Relaxed structures: InGaP2

A uniaxial stress strained InGaP2 along [0001]. Positive strain is tensile. Indices refer to the conventional cell of the ordered crystal (R3m). On the cubic axes of the simpler crystal in which Ga and In aren't told apart, [0001] is of the type <111>. The atoms and the rest of the lattice relaxed, so that the only stress is the imposed one.

InGaP2 (R3m), +0.5% uniaxial strain along [0001], relaxed in PBEsol (VASP):
{"group": "R3m", "cell": {"a": 3.994, "c": 19.775}, "sites": [["Ga", "3a", 0, 0, 0.0002], ["In", "3a", 0, 0, 0.5009], ["P", "3a", 0, 0, 0.1192], ["P", "3a", 0, 0, 0.6297]]}

InGaP2 (R3m), +1% uniaxial strain along [0001], relaxed in PBEsol (VASP):
{"group": "R3m", "cell": {"a": 3.99, "c": 19.874}, "sites": [["Ga", "3a", 0, 0, 0.9996], ["In", "3a", 0, 0, 0.499], ["P", "3a", 0, 0, 0.3704], ["P", "3a", 0, 0, 0.881]]}

InGaP2 (R3m), +1.5% uniaxial strain along [0001], relaxed in PBEsol (VASP):
{"group": "R3m", "cell": {"a": 3.985, "c": 19.972}, "sites": [["Ga", "3a", 0, 0, 0.0005], ["In", "3a", 0, 0, 0.5011], ["P", "3a", 0, 0, 0.1189], ["P", "3a", 0, 0, 0.6294]]}

InGaP2 (R3m), +1.5% uniaxial strain along [0001], other dimensions held, relaxed in PBEsol (VASP):
{"group": "R3m", "cell": {"a": 3.998, "c": 19.972}, "sites": [["Ga", "3a", 0, 0, 0.9995], ["In", "3a", 0, 0, 0.499], ["P", "3a", 0, 0, 0.3705], ["P", "3a", 0, 0, 0.881]]}
